Relaxed structures: In2Ga2Al3P7

In In2Ga2Al3P7, every P atom was replaced by As or Sb. Each began in the structure of In2Ga2Al3P7, and the atoms and the lattice relaxed within its symmetry.

In2Ga2Al3P7 (I-4m2), relaxed in r2SCAN (VASP):
{"group": "I-4m2", "cell": {"a": 3.946, "c": 39.17}, "sites": [["Al", "2b", 0, 0, 0.5], ["Al", "4e", 0, 0, 0.3524], ["Ga", "4e", 0, 0, 0.2159], ["In", "4e", 0, 0, 0.0738], ["P", "2c", 0, 0.5, 0.25], ["P", "4f", 0, 0.5, 0.114], ["P", "4f", 0, 0.5, 0.5336], ["P", "4f", 0, 0.5, 0.6816]]}

In2Ga2Al3P7 (I-4m2), relaxed in PBE (SIESTA):
{"group": "I-4m2", "cell": {"a": 4.002, "c": 39.704}, "sites": [["Al", "2a", 0, 0, 0], ["Al", "4e", 0, 0, 0.1473], ["Ga", "4e", 0, 0, 0.2843], ["In", "4e", 0, 0, 0.4263], ["P", "2d", 0, 0.5, 0.75], ["P", "4f", 0, 0.5, 0.0335], ["P", "4f", 0, 0.5, 0.1812], ["P", "4f", 0, 0.5, 0.6139]]}

In2Ga2Al3As7 (I-4m2), relaxed in r2SCAN (VASP):
{"group": "I-4m2", "cell": {"a": 4.096, "c": 40.597}, "sites": [["Al", "2b", 0, 0, 0.5], ["Al", "4e", 0, 0, 0.3527], ["As", "2c", 0, 0.5, 0.25], ["As", "4f", 0, 0.5, 0.1136], ["As", "4f", 0, 0.5, 0.5337], ["As", "4f", 0, 0.5, 0.6814], ["Ga", "4e", 0, 0, 0.2158], ["In", "4e", 0, 0, 0.0737]]}

In2Ga2Al3As7 (I-4m2), relaxed in PBE (SIESTA):
{"group": "I-4m2", "cell": {"a": 4.171, "c": 41.316}, "sites": [["Al", "2b", 0, 0, 0.5], ["Al", "4e", 0, 0, 0.3531], ["As", "2c", 0, 0.5, 0.25], ["As", "4f", 0, 0.5, 0.1134], ["As", "4f", 0, 0.5, 0.5336], ["As", "4f", 0, 0.5, 0.6809], ["Ga", "4e", 0, 0, 0.2155], ["In", "4e", 0, 0, 0.0735]]}

In2Ga2Al3Sb7 (I-4m2), relaxed in r2SCAN (VASP):
{"group": "I-4m2", "cell": {"a": 4.438, "c": 43.903}, "sites": [["Al", "2b", 0, 0, 0.5], ["Al", "4e", 0, 0, 0.3531], ["Ga", "4e", 0, 0, 0.2159], ["In", "4e", 0, 0, 0.0735], ["Sb", "2c", 0, 0.5, 0.25], ["Sb", "4f", 0, 0.5, 0.1127], ["Sb", "4f", 0, 0.5, 0.5343], ["Sb", "4f", 0, 0.5, 0.6815]]}

In2Ga2Al3Sb7 (I-4m2), relaxed in PBE (SIESTA):
{"group": "I-4m2", "cell": {"a": 4.502, "c": 44.523}, "sites": [["Al", "2b", 0, 0, 0.5], ["Al", "4e", 0, 0, 0.3535], ["Ga", "4e", 0, 0, 0.2155], ["In", "4e", 0, 0, 0.0733], ["Sb", "2c", 0, 0.5, 0.25], ["Sb", "4f", 0, 0.5, 0.1125], ["Sb", "4f", 0, 0.5, 0.5341], ["Sb", "4f", 0, 0.5, 0.6809]]}

In2Ga2Al3As7 (I-4m2), held on the lattice of In2Ga2Al3P7, relaxed in PBEsol (VASP):
{"group": "I-4m2", "cell": {"a": 3.94, "c": 39.043}, "sites": [["Al", "2a", 0, 0, 0], ["Al", "4e", 0, 0, 0.1475], ["As", "2d", 0, 0.5, 0.75], ["As", "4f", 0, 0.5, 0.0337], ["As", "4f", 0, 0.5, 0.1817], ["As", "4f", 0, 0.5, 0.6138], ["Ga", "4e", 0, 0, 0.2841], ["In", "4e", 0, 0, 0.4262]]}

In2Ga2Al3As7 (I-4m2), held on the lattice of In2Ga2Al3P7, relaxed in r2SCAN (VASP):
{"group": "I-4m2", "cell": {"a": 3.946, "c": 39.169}, "sites": [["Al", "2a", 0, 0, 0], ["Al", "4e", 0, 0, 0.1475], ["As", "2d", 0, 0.5, 0.75], ["As", "4f", 0, 0.5, 0.0336], ["As", "4f", 0, 0.5, 0.1815], ["As", "4f", 0, 0.5, 0.614], ["Ga", "4e", 0, 0, 0.2842], ["In", "4e", 0, 0, 0.4262]]}

In2Ga2Al3As7 (I-4m2), held on the lattice of In2Ga2Al3P7, relaxed in PBE (SIESTA):
{"group": "I-4m2", "cell": {"a": 4.002, "c": 39.702}, "sites": [["Al", "2b", 0, 0, 0.5], ["Al", "4e", 0, 0, 0.3527], ["As", "2c", 0, 0.5, 0.25], ["As", "4f", 0, 0.5, 0.1138], ["As", "4f", 0, 0.5, 0.5335], ["As", "4f", 0, 0.5, 0.6812], ["Ga", "4e", 0, 0, 0.2157], ["In", "4e", 0, 0, 0.0737]]}
